Relaxed structures: In2AlB3N6

In In2AlB3N6, every N atom was replaced by P or As. Each began in the structure of In2AlB3N6, and the atoms and the lattice relaxed within its symmetry.

In2AlB3N6 (P-6), unstable to distortion according to a learned potential, relaxed in rev-vdW-DF2 (VASP):
{"group": "P-6", "cell": {"a": 5.104, "c": 6.784}, "sites": [["Al", "1a", 0, 0, 0], ["B", "1c", "1/3", "2/3", 0], ["B", "1d", "1/3", "2/3", 0.5], ["B", "1f", "2/3", "1/3", 0.5], ["In", "1b", 0, 0, 0.5], ["In", "1e", "2/3", "1/3", 0], ["N", "3j", 0.0767, 0.706, 0], ["N", "3k", 0.4153, 0.0006, 0.5]]}
